Computed properties of HfMoS4 (C2/m)

This crystal was built from HfZrS4 (C2/m; itself made from HfS2 by substitution) by replacing Zr by Mo.

How was it computed?
Structure relaxed by rev-vdW-DF2 in the program VASP.

Computing times, on virtual CPUs of a shared server
Method | k-points | One run
rev-vdW-DF2 (VASP) | 11×7×11 | 2.3 min on 8 CPUs
One run is the wall time to compute the 6-atom cell from scratch, at fixed geometry with those k-points, plus any analysis of its bands, orbitals and charges, which differs between methods.

A machine-learned potential finds that this structure, once disturbed, distorts and gains at least 33 meV per atom. The density of states is a broadened average over interpolated bands, and can be 20% or more from the value at the Fermi level itself. The formation energy's elemental references include the S8 molecule.

Where are the atoms?
data_HfMoS4
_symmetry_space_group_name_H-M 'C2/m'
_symmetry_Int_Tables_number 12
_cell_length_a 12.983
_cell_length_b 3.39
_cell_length_c 5.903
_cell_angle_alpha 90
_cell_angle_beta 116.45
_cell_angle_gamma 90
loop_
_atom_site_label
_atom_site_fract_x
_atom_site_fract_y
_atom_site_fract_z
S1 0.132 0 0.8052
S2 0.6296 0 0.2845
Mo1 0 0 0
Hf1 0 0.5 0.5

What does the calculation predict?
Method | Formation energy (eV/atom) | Volume per atom (Å³) | Density of states at E_F (states/eV per atom)
rev-vdW-DF2 | −1.159 | 19.38 | 0.59

It has no band gap in rev-vdW-DF2, and the states at the Fermi level are mainly Mo d and S p.